Sn3Pb5O8 (Cm)

This crystal was derived from PbO (Pca21) by replacing 37.5% of the Pb by Sr in an ordered pattern, then replacing Sr by Sn.

We optimised the atoms and lattice with plane-wave HSE06 in VASP, keeping the symmetry. For comparison we relaxed it with r2SCAN (VASP).

Computing times, on virtual CPUs of a shared Intel Xeon server
Method | k-points | One run
HSE06 (VASP) | 2×2×2 | 6.7 min on 16 CPUs
r2SCAN (VASP) | 5×5×5 | 2.9 min on 12 CPUs
mBEEF (VASP) | 5×5×5 | 6 min on 8 CPUs
G0W0@r2SCAN (VASP) | 2×2×2 | 27 min on 16 CPUs
evGW0@r2SCAN (VASP) | 2×2×2 | 37 min on 16 CPUs
One run is the wall time to compute the 16-atom cell from scratch, at fixed geometry with those k-points, plus any analysis of its bands, orbitals and charges, which differs between methods. Semilocal runs correct the energies, forces and stresses of HSE06 (VASP) for a coarse k-mesh, and a single run's time leaves them out.

An atom moved by 0.9 Å as the cell relaxed, so its bonds may not be those that it was built with. The cell's proportions changed by 23% as it relaxed. A machine-learned potential finds that this structure, once disturbed, distorts and gains at least 11 meV per atom. Spin-orbit coupling is left out of the properties listed below, though the crystal holds Pb. The HSE06 k-mesh is coarse, which can put its gap about 0.05 eV off.

data_Sn3Pb5O8
_symmetry_space_group_name_H-M 'Cm'
_symmetry_Int_Tables_number 8
_cell_length_a 11.402
_cell_length_b 9.147
_cell_length_c 8.129
_cell_angle_alpha 90
_cell_angle_beta 131.05
_cell_angle_gamma 90
loop_
_atom_site_label
_atom_site_fract_x
_atom_site_fract_y
_atom_site_fract_z
O1 0.4198 0.2506 0.8706
O2 0.6294 0 0.1042
O3 0.1328 0 0.1044
O4 0.2823 0 0.8909
O5 0.7871 0 0.8882
O6 0.2893 0.246 0.1284
Sn1 0.9171 0 0.7886
Sn2 0.412 0 0.7896
Pb1 0.1398 0.2525 0.2212
Pb2 0.1814 0.255 0.7775
Sn3 0.3602 0 0.2082
Pb3 0.877 0 0.2306

Band gap (eV): HSE06 gives 2.52, r2SCAN gives 1.99
Formation energy (eV/atom): HSE06 gives −1.140, r2SCAN gives −1.315
Volume per atom (Å³): HSE06 gives 19.98, r2SCAN gives 19.47
Harmonic-mean electron mass (m_e): r2SCAN gives 0.487

The self-consistent evGW0@r2SCAN in the program VASP gives a band gap of 2.46 eV.

At 0 K, the machine-learned potential MACE-MPA-0 finds it unstable, with imaginary vibration at the zone centre (down to 80i cm⁻¹).